Relaxed structures: CdS

The amount of Sb in CdS was varied, by putting it in place of one Cd atom in cells of 32, 16 and 8 atoms. In each cell the atoms and the lattice relaxed.

CdS (Fm-3m), relaxed in r2SCAN (our DFT code):
{"group": "Fm-3m", "cell": {"a": 5.453}, "sites": [["Cd", "4a", 0, 0, 0], ["S", "4b", 0, 0, 0.5]]}

CdS (Fm-3m), relaxed in rSCAN (VASP):
{"group": "Fm-3m", "cell": {"a": 5.455}, "sites": [["Cd", "4a", 0, 0, 0], ["S", "4b", 0, 0, 0.5]]}

Sb substituting for Cd in CdS (Fm-3m), 6.25% Sb, relaxed in r2SCAN (our DFT code):
{"group": "Im-3m", "cell": {"a": 10.951}, "sites": [["Cd", "6b", 0, 0, 0.5], ["Cd", "24h", 0, 0.2518, 0.2518], ["S", "8c", 0.25, 0.25, 0.25], ["S", "12d", 0, 0.25, 0.5], ["S", "12e", 0, 0, 0.2493], ["Sb", "2a", 0, 0, 0]]}

Sb substituting for Cd in CdS (Fm-3m), 6.25% Sb, relaxed in PBEsol (our DFT code):
{"group": "Im-3m", "cell": {"a": 10.836}, "sites": [["Cd", "6b", 0, 0, 0.5], ["Cd", "24h", 0, 0.2517, 0.2517], ["S", "8c", 0.25, 0.25, 0.25], ["S", "12d", 0, 0.25, 0.5], ["S", "12e", 0, 0, 0.2498], ["Sb", "2a", 0, 0, 0]]}

Sb substituting for Cd in CdS (Fm-3m), 6.25% Sb, relaxed in LDA (SIESTA):
{"group": "Im-3m", "cell": {"a": 10.746}, "sites": [["Cd", "6b", 0, 0, 0.5], ["Cd", "24h", 0, 0.2519, 0.2519], ["S", "8c", 0.25, 0.25, 0.25], ["S", "12d", 0, 0.25, 0.5], ["S", "12e", 0, 0, 0.2517], ["Sb", "2a", 0, 0, 0]]}

Sb substituting for Cd in CdS (Fm-3m), 12.5% Sb, relaxed in r2SCAN (our DFT code):
{"group": "Fm-3m", "cell": {"a": 10.994}, "sites": [["Cd", "4b", 0, 0, 0.5], ["Cd", "24d", 0, 0.25, 0.25], ["S", "8c", 0.25, 0.25, 0.25], ["S", "24e", 0, 0, 0.2507], ["Sb", "4a", 0, 0, 0]]}

Sb substituting for Cd in CdS (Fm-3m), 12.5% Sb, relaxed in PBEsol (our DFT code):
{"group": "Fm-3m", "cell": {"a": 10.878}, "sites": [["Cd", "4b", 0, 0, 0.5], ["Cd", "24d", 0, 0.25, 0.25], ["S", "8c", 0.25, 0.25, 0.25], ["S", "24e", 0, 0, 0.2514], ["Sb", "4a", 0, 0, 0]]}

Sb substituting for Cd in CdS (Fm-3m), 12.5% Sb, relaxed in LDA (SIESTA):
{"group": "Fm-3m", "cell": {"a": 10.794}, "sites": [["Cd", "4b", 0, 0, 0.5], ["Cd", "24d", 0, 0.25, 0.25], ["S", "8c", 0.25, 0.25, 0.25], ["S", "24e", 0, 0, 0.253], ["Sb", "4a", 0, 0, 0]]}

Sb substituting for Cd in CdS (Fm-3m), 25% Sb, spin-polarized, relaxed in r2SCAN (our DFT code):
{"group": "Pm-3m", "cell": {"a": 5.53}, "sites": [["Cd", "3c", 0, 0.5, 0.5], ["S", "1b", 0.5, 0.5, 0.5], ["S", "3d", 0, 0, 0.5], ["Sb", "1a", 0, 0, 0]]}

Sb substituting for Cd in CdS (Fm-3m), 25% Sb, spin-polarized, relaxed in PBEsol (our DFT code):
{"group": "Pm-3m", "cell": {"a": 5.471}, "sites": [["Cd", "3c", 0, 0.5, 0.5], ["S", "1b", 0.5, 0.5, 0.5], ["S", "3d", 0, 0, 0.5], ["Sb", "1a", 0, 0, 0]]}

Sb substituting for Cd in CdS (Fm-3m), 25% Sb, spin-polarized, relaxed in rSCAN (VASP):
{"group": "Pm-3m", "cell": {"a": 5.528}, "sites": [["Cd", "3c", 0, 0.5, 0.5], ["S", "1b", 0.5, 0.5, 0.5], ["S", "3d", 0, 0, 0.5], ["Sb", "1a", 0, 0, 0]]}

Sb substituting for Cd in CdS (Fm-3m), 25% Sb, spin-polarized, relaxed in LDA (SIESTA):
{"group": "Pm-3m", "cell": {"a": 5.439}, "sites": [["Cd", "3c", 0, 0.5, 0.5], ["S", "1b", 0.5, 0.5, 0.5], ["S", "3d", 0, 0, 0.5], ["Sb", "1a", 0, 0, 0]]}
